Relaxed structures: Ti2Zr2MoC5

Biaxial strain was applied to Ti2Zr2MoC5 in the (0001) plane. Positive strain is tensile. The atoms and the rest of the lattice relaxed, so that the only stress is the imposed one.

Ti2Zr2MoC5 (R3m), -1.5% biaxial strain in the (0001) plane, relaxed in PBEsol (Quantum ESPRESSO):
{"group": "R3m", "cell": {"a": 3.099, "c": 38.95}, "sites": [["C", "3a", 0, 0, 0.1963], ["C", "3a", 0, 0, 0.4038], ["C", "3a", 0, 0, 0.6017], ["C", "3a", 0, 0, 0.7998], ["C", "3a", 0, 0, 0.9981], ["Mo", "3a", 0, 0, 0.4982], ["Ti", "3a", 0, 0, 0.1015], ["Ti", "3a", 0, 0, 0.3002], ["Zr", "3a", 0, 0, 0.7007], ["Zr", "3a", 0, 0, 0.8997]]}

Ti2Zr2MoC5 (R3m), +1.5% biaxial strain in the (0001) plane, relaxed in PBEsol (Quantum ESPRESSO):
{"group": "R3m", "cell": {"a": 3.193, "c": 38.21}, "sites": [["C", "3a", 0, 0, 0.1961], ["C", "3a", 0, 0, 0.4036], ["C", "3a", 0, 0, 0.6015], ["C", "3a", 0, 0, 0.8001], ["C", "3a", 0, 0, 0.9982], ["Mo", "3a", 0, 0, 0.498], ["Ti", "3a", 0, 0, 0.1018], ["Ti", "3a", 0, 0, 0.3002], ["Zr", "3a", 0, 0, 0.701], ["Zr", "3a", 0, 0, 0.8994]]}

Ti2Zr2MoC5 (R3m), +3% biaxial strain in the (0001) plane, relaxed in PBEsol (Quantum ESPRESSO):
{"group": "R3m", "cell": {"a": 3.24, "c": 37.823}, "sites": [["C", "3a", 0, 0, 0.1959], ["C", "3a", 0, 0, 0.4036], ["C", "3a", 0, 0, 0.6013], ["C", "3a", 0, 0, 0.8003], ["C", "3a", 0, 0, 0.9982], ["Mo", "3a", 0, 0, 0.4978], ["Ti", "3a", 0, 0, 0.1021], ["Ti", "3a", 0, 0, 0.3003], ["Zr", "3a", 0, 0, 0.7012], ["Zr", "3a", 0, 0, 0.8993]]}

Ti2Zr2MoC5 (R3m), +3% biaxial strain in the (0001) plane, other dimensions held, relaxed in PBEsol (Quantum ESPRESSO):
{"group": "R3m", "cell": {"a": 3.24, "c": 38.582}, "sites": [["C", "3a", 0, 0, 0.196], ["C", "3a", 0, 0, 0.4036], ["C", "3a", 0, 0, 0.6012], ["C", "3a", 0, 0, 0.8003], ["C", "3a", 0, 0, 0.9983], ["Mo", "3a", 0, 0, 0.498], ["Ti", "3a", 0, 0, 0.102], ["Ti", "3a", 0, 0, 0.3002], ["Zr", "3a", 0, 0, 0.7011], ["Zr", "3a", 0, 0, 0.8993]]}
